Relaxed structures: Mg8Ga

In Mg8Ga, a fraction x of the Mg atoms was replaced by In. Every composition used one cell of 9 atoms with 8 of these sites, and the atoms and the lattice relaxed.

Mg8Ga (I4/mmm), relaxed in PBEsol (VASP):
{"group": "I4/mmm", "cell": {"a": 9.348, "c": 4.422}, "sites": [["Ga", "2a", 0, 0, 0], ["Mg", "8h", 0.162, 0.162, 0.5], ["Mg", "8i", 0, 0.328, 0]]}

Mg6In2Ga (Immm), relaxed in PBEsol (VASP):
{"group": "Immm", "cell": {"a": 4.354, "b": 9.194, "c": 9.646}, "sites": [["Ga", "2a", 0, 0, 0], ["In", "4i", 0, 0, 0.3298], ["Mg", "4g", 0, 0.3318, 0], ["Mg", "8l", 0, 0.3378, 0.3376]]}

Mg4In4Ga (Cm), relaxed in PBEsol (VASP):
{"group": "Cm", "cell": {"a": 13.6, "b": 4.301, "c": 9.453, "beta": 133.48}, "sites": [["Ga", "2a", 0.0073, 0, 0.0111], ["In", "2a", 0.1646, 0.5, 0.6662], ["In", "2a", 0.1675, 0.5, 0.0077], ["In", "2a", 0.3355, 0, 0.6638], ["In", "2a", 0.4925, 0.5, 0.3235], ["Mg", "2a", 0.0035, 0, 0.6787], ["Mg", "2a", 0.1601, 0.5, 0.3278], ["Mg", "2a", 0.3309, 0, 0.3287], ["Mg", "2a", 0.3381, 0, 0.9925]]}

Mg2In6Ga (Immm), relaxed in PBEsol (VASP):
{"group": "Immm", "cell": {"a": 4.434, "b": 9.685, "c": 9.802}, "sites": [["Ga", "2a", 0, 0, 0], ["In", "4i", 0, 0, 0.3399], ["In", "8l", 0, 0.3364, 0.3351], ["Mg", "4g", 0, 0.3263, 0]]}

In8Ga (I4/mmm), relaxed in PBEsol (VASP):
{"group": "I4/mmm", "cell": {"a": 9.529, "c": 4.909}, "sites": [["Ga", "2a", 0, 0, 0], ["In", "8h", 0.1643, 0.1643, 0.5], ["In", "8i", 0, 0.3287, 0]]}
